Relaxed structures: Zr5S2

Films of Zr5S2 with (001) faces were cut to different thicknesses. Each has the bulk's composition, and bare surfaces. The in-plane lattice was held at the bulk's, and all atoms relaxed.

Zr5S2 (C2/c), relaxed in PBEsol:
{"group": "C2/c", "cell": {"a": 13.76, "b": 6.046, "c": 6.428, "beta": 97.84}, "sites": [["S", "8f", 0.1056, 0.2061, 0.5856], ["Zr", "4e", 0, 0.087, 0.25], ["Zr", "8f", 0.0942, 0.4097, 0.9276], ["Zr", "8f", 0.217, 0.1123, 0.2873]]}

The (001) surface of Zr5S2 (C2/c), 6.4 Å film, relaxed in r2SCAN:
14
Lattice="6.1831 0 0 -3.0915 6.9647 0 0 0 18.446" pbc="T T F"
S 1.051 1.459 6.562
Zr 0.006 5.451 6.723
Zr 2.342 3.649 7.484
Zr 2.529 6.67 7.699
Zr -0.677 2.778 8.001
Zr 2.479 0.837 8.647
S -1.744 5.16 8.59
Zr 0.613 5.239 9.799
S 4.836 0.916 9.856
Zr 3.769 3.298 10.445
Zr -2.529 6.37 10.747
Zr 0.75 2.427 10.962
Zr 3.086 0.625 11.723
S 2.04 4.617 11.884

The (001) surface of Zr5S2 (C2/c), 6.4 Å film, relaxed in PBEsol:
14
Lattice="6.0469 0 0 -3.0234 6.88 0 0 0 18.446" pbc="T T F"
S 1.037 1.469 6.547
Zr -0.053 5.415 6.744
Zr 2.318 3.611 7.478
Zr 2.486 6.598 7.681
Zr -0.657 2.75 8.014
S -1.719 5.094 8.628
Zr 2.407 0.823 8.651
S 4.743 0.907 9.818
Zr 0.616 5.179 9.795
Zr 3.681 3.252 10.432
Zr -2.486 6.284 10.765
Zr 0.705 2.391 10.968
Zr 3.076 0.587 11.702
S 1.986 4.533 11.899

The (001) surface of Zr5S2 (C2/c), 9.6 Å film, relaxed in r2SCAN:
21
Lattice="6.1831 0 0 -3.0915 6.9647 0 0 0 21.6295" pbc="T T F"
S 1.148 1.228 6.582
Zr -0.41 5.819 6.639
Zr 2.407 3.576 7.428
Zr 2.47 6.56 7.621
Zr -0.663 2.701 7.96
S -1.837 5.042 8.575
Zr 2.538 0.959 8.786
Zr 0.515 5.126 9.671
S 4.935 0.858 9.783
Zr 3.799 3.327 10.556
Zr -2.469 6.298 10.815
Zr 0.707 2.304 11.074
S 1.843 4.773 11.846
Zr 3.607 0.506 11.959
Zr -0.553 4.672 12.843
S 1.254 0.59 13.055
Zr 2.429 2.931 13.669
Zr 2.47 6.036 14.009
Zr -0.685 2.056 14.201
S -1.944 4.403 15.047
Zr -0.41 6.777 14.991

The (001) surface of Zr5S2 (C2/c), 9.6 Å film, relaxed in PBEsol:
21
Lattice="6.0469 0 0 -3.0234 6.88 0 0 0 21.6295" pbc="T T F"
S 1.128 1.249 6.562
Zr -0.455 5.781 6.652
Zr 2.421 3.522 7.365
Zr 2.426 6.506 7.632
Zr -0.604 2.703 7.983
S -1.793 4.988 8.606
Zr 2.437 0.932 8.795
Zr 0.535 5.092 9.689
S 4.818 0.876 9.766
Zr 3.675 3.277 10.519
Zr -2.446 6.221 10.815
Zr 0.651 2.286 11.11
Zr 3.559 0.471 11.94
S 1.794 4.687 11.863
Zr -0.586 4.631 12.835
S 1.23 0.575 13.023
Zr 2.419 2.86 13.647
Zr 2.426 5.937 13.997
Zr -0.602 2.041 14.264
Zr -0.455 6.662 14.978
S -1.895 4.314 15.067

The (001) surface of Zr5S2 (C2/c), 12.7 Å film, relaxed in r2SCAN:
28
Lattice="6.1831 0 0 -3.0915 6.9647 0 0 0 24.8129" pbc="T T F"
S 1.163 1.213 6.576
Zr -0.387 5.81 6.648
Zr 2.405 3.565 7.433
Zr 2.487 6.551 7.62
Zr -0.653 2.684 7.958
S -1.836 5.004 8.573
Zr 2.542 0.956 8.792
Zr 0.517 5.118 9.652
S 4.937 0.843 9.772
Zr 3.833 3.304 10.584
Zr -2.492 6.265 10.778
Zr 0.707 2.293 11.029
S 1.826 4.694 11.831
Zr 3.624 0.514 11.949
Zr -0.532 4.673 12.864
S 1.265 0.493 12.982
Zr 2.384 2.894 13.784
Zr 2.492 5.886 14.035
Zr -0.742 1.883 14.229
S -1.845 4.344 15.041
Zr 2.574 0.069 15.161
Zr 0.55 4.23 16.021
S 4.927 0.183 16.24
Zr 3.745 2.503 16.855
Zr -2.487 5.601 17.193
Zr 0.687 1.622 17.38
S 1.928 3.974 18.237
Zr 0.387 6.342 18.165

The (001) surface of Zr5S2 (C2/c), 12.7 Å film, relaxed in PBEsol:
28
Lattice="6.0469 0 0 -3.0234 6.88 0 0 0 24.8129" pbc="T T F"
S 1.139 1.248 6.567
Zr -0.44 5.782 6.665
Zr 2.415 3.518 7.387
Zr 2.438 6.503 7.629
Zr -0.606 2.692 7.989
S -1.792 4.966 8.611
Zr 2.44 0.936 8.806
Zr 0.54 5.092 9.675
S 4.819 0.864 9.759
Zr 3.722 3.263 10.554
Zr -2.458 6.203 10.791
Zr 0.665 2.283 11.063
S 1.787 4.624 11.848
Zr 3.569 0.495 11.943
Zr -0.545 4.629 12.869
S 1.237 0.5 12.965
Zr 2.358 2.841 13.75
Zr 2.458 5.801 14.022
Zr -0.698 1.861 14.259
Zr 2.483 0.032 15.138
S -1.796 4.26 15.054
Zr 0.583 4.188 16.007
S 4.815 0.158 16.202
Zr 3.629 2.432 16.824
Zr 3.609 5.501 17.183
Zr 0.608 1.606 17.426
Zr 0.44 6.222 18.148
S 1.884 3.876 18.246

The (001) surface of Zr5S2 (C2/c), 15.9 Å film, relaxed in r2SCAN:
35
Lattice="6.1831 0 0 -3.0915 6.9647 0 0 0 27.9964" pbc="T T F"
S 1.157 1.203 6.569
Zr -0.339 5.743 6.656
Zr 2.361 3.555 7.429
Zr 2.483 6.542 7.611
Zr -0.671 2.669 7.949
S -1.851 4.983 8.569
Zr 2.532 0.937 8.783
Zr 0.504 5.105 9.658
S 4.926 0.822 9.766
Zr 3.825 3.289 10.587
Zr -2.499 6.251 10.773
Zr 0.702 2.277 11.026
S 1.82 4.661 11.826
Zr 3.626 0.497 11.952
Zr -0.532 4.67 12.85
S 1.267 0.476 12.968
Zr 2.371 2.873 13.794
Zr 2.519 5.854 13.998
Zr -0.721 1.869 14.202
S -1.825 4.267 15.029
Zr 2.559 0.072 15.146
Zr 0.535 4.246 16.044
S 4.911 0.082 16.171
Zr 3.794 2.465 16.971
Zr 3.684 5.456 17.223
Zr 0.734 1.453 17.409
S 1.834 3.921 18.23
Zr 0.504 6.602 18.338
Zr -0.559 3.806 19.213
S -1.851 6.724 19.427
Zr 2.421 2.073 20.047
Zr 2.483 5.165 20.386
Zr 5.453 1.188 20.568
Zr -0.339 5.964 21.34
S 4.249 3.54 21.427

The (001) surface of Zr5S2 (C2/c), 15.9 Å film, relaxed in PBEsol:
35
Lattice="6.0469 0 0 -3.0234 6.88 0 0 0 27.9964" pbc="T T F"
S 1.136 1.243 6.569
Zr -0.444 5.78 6.669
Zr 2.406 3.514 7.39
Zr 2.429 6.5 7.628
Zr -0.609 2.689 7.991
S -1.803 4.956 8.611
Zr 2.435 0.941 8.811
Zr 0.53 5.091 9.68
S 4.815 0.861 9.758
Zr 3.717 3.263 10.565
Zr -2.464 6.204 10.787
Zr 0.657 2.286 11.078
S 1.782 4.614 11.847
Zr 3.574 0.491 11.949
Zr -0.546 4.642 12.864
S 1.241 0.487 12.955
Zr 2.34 2.83 13.764
Zr 2.483 5.782 13.998
Zr -0.683 1.855 14.232
S -1.782 4.198 15.041
Zr 2.477 0.042 15.132
Zr 0.55 4.194 16.048
S 4.805 0.071 16.149
Zr 3.681 2.399 16.918
Zr 3.583 5.361 17.209
Zr 0.693 1.422 17.432
S 1.791 3.824 18.238
Zr 0.53 6.474 18.316
Zr -0.589 3.744 19.186
S -1.803 6.609 19.386
Zr 2.414 1.996 20.006
Zr 2.429 5.065 20.369
Zr 5.429 1.171 20.607
Zr -0.444 5.785 21.327
S 4.159 3.442 21.428
